Relaxed structures: PuRu

Films of PuRu with (110) faces were cut to different thicknesses. Each has the bulk's composition, and bare surfaces. The in-plane lattice was held at the bulk's, and all atoms relaxed.

PuRu (Pm-3m), spin-polarized, relaxed in LDA (our DFT code) (doubtful):
{"group": "Pm-3m", "cell": {"a": 3.289}, "sites": [["Pu", "1a", 0, 0, 0], ["Ru", "1b", 0.5, 0.5, 0.5]]}

The (110) surface of PuRu (Pm-3m), 4.7 Å film, spin-polarized, relaxed in PBEsol (VASP) (doubtful):
4
Lattice="3.3165 0 0 0 4.6903 0 0 0 15.3489" pbc="T T F"
Pu 0 2.345 6.388
Ru 1.658 0 6.827
Ru 1.658 2.345 8.522
Pu 0 0 8.961

The (110) surface of PuRu (Pm-3m), 4.7 Å film, spin-polarized, relaxed in LDA (our DFT code) (doubtful):
4
Lattice="3.2889 0 0 0 4.6512 0 0 0 15.3489" pbc="T T F"
Pu 0 2.326 6.401
Ru 1.644 0 6.835
Ru 1.644 2.326 8.514
Pu 0 0 8.947

The (110) surface of PuRu (Pm-3m), 4.7 Å film, spin-polarized, relaxed in r2SCAN (our DFT code) (doubtful):
4
Lattice="3.3971 0 0 0 4.8043 0 0 0 15.3489" pbc="T T F"
Pu 0 2.402 6.375
Ru 1.699 0 6.829
Ru 1.699 2.402 8.52
Pu 0 0 8.974

The (110) surface of PuRu (Pm-3m), 7.0 Å film, spin-polarized, relaxed in PBEsol (VASP) (doubtful):
6
Lattice="3.3165 0 0 0 4.6903 0 0 0 17.6979" pbc="T T F"
Pu 0 2.345 6.383
Ru 1.658 0 6.859
Pu 0 0 8.849
Ru 1.658 2.345 8.849
Ru 1.658 0 10.839
Pu 0 2.345 11.315

The (110) surface of PuRu (Pm-3m), 7.0 Å film, spin-polarized, relaxed in LDA (our DFT code) (doubtful):
6
Lattice="3.2889 0 0 0 4.6512 0 0 0 17.6979" pbc="T T F"
Pu 0 2.326 6.405
Ru 1.644 0 6.892
Pu 0 0 8.849
Ru 1.644 2.326 8.849
Ru 1.644 0 10.806
Pu 0 2.326 11.293

The (110) surface of PuRu (Pm-3m), 9.4 Å film, spin-polarized, relaxed in LDA (our DFT code) (doubtful):
8
Lattice="3.2889 0 0 0 4.6512 0 0 0 20.0468" pbc="T T F"
Pu 0 2.326 6.43
Ru 1.644 0 6.939
Ru 1.644 2.326 8.751
Pu 0 0 8.951
Pu 0 2.326 11.096
Ru 1.644 0 11.296
Ru 1.644 2.326 13.107
Pu 0 0 13.617

The (110) surface of PuRu (Pm-3m), 11.7 Å film, spin-polarized, relaxed in LDA (our DFT code) (doubtful):
10
Lattice="3.2889 0 0 0 4.6512 0 0 0 22.3958" pbc="T T F"
Pu 0 2.326 6.434
Ru 1.644 0 6.923
Ru 1.644 2.326 8.77
Pu 0 0 8.925
Ru 1.644 0 11.198
Pu 0 2.326 11.198
Pu 0 0 13.471
Ru 1.644 2.326 13.626
Ru 1.644 0 15.473
Pu 0 2.326 15.961
